Relaxed structures: GaAlAsBi

Films of GaAlAsBi with (11-20) faces were cut to different thicknesses. Each has the bulk's composition, and bare surfaces. Indices refer to the conventional cell of the ordered crystal (R3m). The in-plane lattice was held at the bulk's, and all atoms relaxed.

GaAlAsBi (R3m), relaxed in PBE (VASP):
{"group": "R3m", "cell": {"a": 4.314, "c": 21.187}, "sites": [["Al", "3a", 0, 0, 0.0076], ["As", "3a", 0, 0, 0.1248], ["Bi", "3a", 0, 0, 0.6243], ["Ga", "3a", 0, 0, 0.4932]]}

The (11-20) surface of GaAlAsBi (R3m), 4.3 Å film, relaxed in PBE (VASP):
8
Lattice="7.4887 0.0037 0 -2.4891 7.0459 0 0 0 15.1588" pbc="T T F"
Bi -1.048 6.014 6.007
As 3.958 2.518 6.469
Ga 3.615 0.178 7.261
Al 5.968 3.629 7.356
Al 7.213 0.106 7.803
Ga 2.371 3.701 7.898
As 2.714 6.041 8.69
Bi 0.196 2.491 9.152

The (11-20) surface of GaAlAsBi (R3m), 6.5 Å film, relaxed in PBE (VASP):
12
Lattice="7.4887 0.0037 0 -2.4891 7.0459 0 0 0 17.3176" pbc="T T F"
Bi -1.281 6.234 6.09
As 3.741 2.629 6.42
Al 5.932 3.626 6.926
Ga 3.641 0.191 7.009
Bi 0.222 2.478 8.659
Ga 2.87 3.448 8.659
As 2.694 6.046 8.659
Al -2.35 6.725 8.659
Ga 3.641 0.191 10.309
Al 5.932 3.626 10.391
As 3.741 2.629 10.897
Bi -1.281 6.234 11.228

The (11-20) surface of GaAlAsBi (R3m), 8.6 Å film, relaxed in PBE (VASP):
16
Lattice="7.4887 0.0037 0 -2.4891 7.0459 0 0 0 19.4764" pbc="T T F"
Bi -1.244 6.203 5.939
As 3.731 2.639 6.527
Ga 3.556 0.199 7.122
Al 5.895 3.703 7.05
Al 5.021 6.846 8.364
Ga 2.756 3.514 8.665
As 2.648 6.094 8.69
Bi 0.135 2.527 8.803
Bi -1.11 6.05 10.673
As 3.892 2.571 10.787
Ga 1.512 7.037 10.811
Al 6.266 3.323 11.113
Al 7.14 0.18 12.426
Ga 2.311 3.721 12.355
As 2.487 6.162 12.95
Bi 0.001 2.68 13.538

The (11-20) surface of GaAlAsBi (R3m), 10.8 Å film, relaxed in PBE (VASP):
20
Lattice="7.4887 0.0037 0 -2.4891 7.0459 0 0 0 21.6353" pbc="T T F"
Bi -1.293 6.269 6.007
As 3.687 2.644 6.539
Al 5.857 3.717 6.952
Ga 3.543 0.212 7.158
Al 5.011 6.866 8.473
Bi 0.137 2.553 8.616
Ga 2.745 3.505 8.705
As 2.636 6.086 8.736
As 3.843 2.591 10.818
Al 6.205 3.378 10.818
Bi -1.175 6.116 10.818
Ga 1.484 7.043 10.818
Ga 2.745 3.505 12.93
As 2.636 6.086 12.899
Bi 0.137 2.553 13.019
Al 5.011 6.866 13.162
Ga 3.543 0.212 14.477
Al 5.857 3.717 14.683
As 3.687 2.644 15.096
Bi -1.293 6.269 15.628
